Relaxed structures: HfWO5

Biaxial strain was applied to HfWO5 in the (010) plane. Positive strain is tensile. Indices refer to the conventional cell of the ordered crystal (Pmn21). The atoms and the rest of the lattice relaxed, so that the only stress is the imposed one.

HfWO5 (Pmn21), -2% biaxial strain in the (010) plane, relaxed in PBE (VASP):
{"group": "Pmn2_1", "cell": {"a": 3.784, "b": 3.986, "c": 13.08}, "sites": [["Hf", "2a", 0, 0.9901, 0.8555], ["O", "2a", 0, 0.0263, 0.6707], ["O", "2a", 0, 0.4677, 0.1498], ["O", "2a", 0, 0.4921, 0.866], ["O", "2a", 0, 0.9806, 0.0123], ["O", "2a", 0, 0.9962, 0.2982], ["W", "2a", 0, 0.9103, 0.1475]]}

HfWO5 (Pmn21), -1% biaxial strain in the (010) plane, relaxed in PBE (VASP):
{"group": "Pmn2_1", "cell": {"a": 3.822, "b": 3.967, "c": 13.213}, "sites": [["Hf", "2a", 0, 0.9931, 0.8546], ["O", "2a", 0, 0.0231, 0.6706], ["O", "2a", 0, 0.4738, 0.1499], ["O", "2a", 0, 0.4941, 0.8678], ["O", "2a", 0, 0.9835, 0.0125], ["O", "2a", 0, 0.9967, 0.2977], ["W", "2a", 0, 0.9205, 0.1469]]}

HfWO5 (Pmn21), +1% biaxial strain in the (010) plane, relaxed in PBE (VASP):
{"group": "Pmn2_1", "cell": {"a": 3.899, "b": 3.927, "c": 13.48}, "sites": [["Hf", "2a", 0, 0.996, 0.8518], ["O", "2a", 0, 0.0176, 0.671], ["O", "2a", 0, 0.4822, 0.1503], ["O", "2a", 0, 0.4962, 0.871], ["O", "2a", 0, 0.9877, 0.0135], ["O", "2a", 0, 0.998, 0.2966], ["W", "2a", 0, 0.9371, 0.1459]]}

HfWO5 (Pmn21), +2% biaxial strain in the (010) plane, relaxed in PBE (VASP):
{"group": "Pmn2_1", "cell": {"a": 3.938, "b": 3.906, "c": 13.614}, "sites": [["Hf", "2a", 0, 0.0031, 0.8496], ["O", "2a", 0, 0.0016, 0.296], ["O", "2a", 0, 0.0109, 0.0144], ["O", "2a", 0, 0.5031, 0.872], ["O", "2a", 0, 0.5157, 0.1506], ["O", "2a", 0, 0.9842, 0.6718], ["W", "2a", 0, 0.0564, 0.1455]]}

HfWO5 (Pmn21), +2% biaxial strain in the (010) plane, other dimensions held, relaxed in PBE (VASP):
{"group": "Pmn2_1", "cell": {"a": 3.938, "b": 3.947, "c": 13.614}, "sites": [["Hf", "2a", 0, 0.9964, 0.8508], ["O", "2a", 0, 0.0175, 0.6718], ["O", "2a", 0, 0.4854, 0.1506], ["O", "2a", 0, 0.4965, 0.8697], ["O", "2a", 0, 0.9884, 0.0148], ["O", "2a", 0, 0.9986, 0.2962], ["W", "2a", 0, 0.9378, 0.1461]]}
